Crystal record: Au4Al5Ga3 (P-43m)

Au4Al5Ga3 was derived from AuGa2 (Fm-3m) by replacing 62.5% of the Ga by Al in an ordered pattern.

How was it computed?
PBE: plane-wave DFT (our DFT code), gave the structure
SevenNet-l3i5: machine-learned potential, relaxed for itself
r2SCAN: meta-GGA DFT (our DFT code), relaxed for itself
PBEsol: plane-wave DFT (GPAW), relaxed for itself

Computing times, on virtual CPUs of a shared Intel Xeon (Granite Rapids) server
Method | k-points | One run
PBE (our DFT code) | 5×5×5 | 47 s on 1 CPU
PBEsol (GPAW) | 5×5×5 | not given
r2SCAN (our DFT code) | 5×5×5 | 22 s on 1 CPU
SevenNet-l3i5 | n/a | under 1 s on 1 CPU
One run is the wall time to compute the 12-atom cell from scratch, at fixed geometry with those k-points, plus any analysis of its bands, orbitals and charges, which differs between methods.

The density of states is a broadened average over interpolated bands, and can be 20% or more from the value at the Fermi level itself. PBE: This metal's phonons change too much with the k-mesh or smearing to give.

Where are the atoms?
The crystal is cubic (P-43m). Its primitive cell in extended XYZ format, in Å:
12
Lattice="-6.0877 0 0 0 0 -6.0877 0 -6.0877 0" pbc="T T T"
Al -4.566 -4.566 -4.566
Al -4.566 -1.522 -1.522
Al -1.522 -1.522 -4.566
Al -1.522 -4.566 -1.522
Al -1.522 -4.566 -4.566
Ga -1.522 -1.522 -1.522
Ga -4.566 -4.566 -1.522
Ga -4.566 -1.522 -4.566
Au -0.018 -6.069 -6.069
Au -0.018 -3.062 -3.062
Au -3.025 -3.062 -6.069
Au -3.025 -6.069 -3.062

What is known of its stability?
At 0 K, PBE finds no imaginary vibration at the zone centre. Its PBE energy of mixing from AuGa2 and AuAl2 in the Fm-3m structure is +12 meV/atom.

What does the calculation predict?
Property | PBE | SevenNet-l3i5 | r2SCAN | PBEsol
Formation energy (eV/atom) | −0.353 | −0.362 | −0.386 | −0.387
Volume per atom (Å³) | 18.80 | 19.04 | 18.21 | 18.23
Bulk modulus (GPa) | 95 | 87 | 113 | n/a
Density of states within 0.4 eV of E_F (states/eV per atom) | 0.32 | n/a | 0.30 | 0.31

It has no band gap in PBE.